Relaxed structures: V3Se2Te4

In V3Se2Te4, every V atom was replaced by Ti, W or Re. Each began in the structure of V3Se2Te4, and the atoms and the lattice relaxed within its symmetry.

Ti3Se2Te4 (P-6m2), relaxed in rVV10:
{"group": "P-6m2", "cell": {"a": 3.706, "c": 20.566}, "sites": [["Se", "2g", 0, 0, 0.0766], ["Te", "2i", "2/3", "1/3", 0.231], ["Te", "2i", "2/3", "1/3", 0.4069], ["Ti", "1e", "2/3", "1/3", 0], ["Ti", "2g", 0, 0, 0.3191]]}

W3Se2Te4 (P-6m2), relaxed in rVV10:
{"group": "P-6m2", "cell": {"a": 3.508, "c": 21.488}, "sites": [["Se", "2g", 0, 0, 0.0765], ["Te", "2i", "2/3", "1/3", 0.2309], ["Te", "2i", "2/3", "1/3", 0.4047], ["W", "1e", "2/3", "1/3", 0], ["W", "2g", 0, 0, 0.3178]]}

W3Se2Te4 (P-6m2), held on the lattice of V3Se2Te4, relaxed in r2SCAN+rVV10:
{"group": "P-6m2", "cell": {"a": 3.526, "c": 20.784}, "sites": [["Se", "2g", 0, 0, 0.0765], ["Te", "2i", "2/3", "1/3", 0.2302], ["Te", "2i", "2/3", "1/3", 0.4034], ["W", "1e", "2/3", "1/3", 0], ["W", "2g", 0, 0, 0.3168]]}

W3Se2Te4 (P-6m2), held on the lattice of V3Se2Te4, relaxed in rVV10:
{"group": "P-6m2", "cell": {"a": 3.567, "c": 20.726}, "sites": [["Se", "2g", 0, 0, 0.0781], ["Te", "2i", "2/3", "1/3", 0.2292], ["Te", "2i", "2/3", "1/3", 0.4063], ["W", "1e", "2/3", "1/3", 0], ["W", "2g", 0, 0, 0.3177]]}
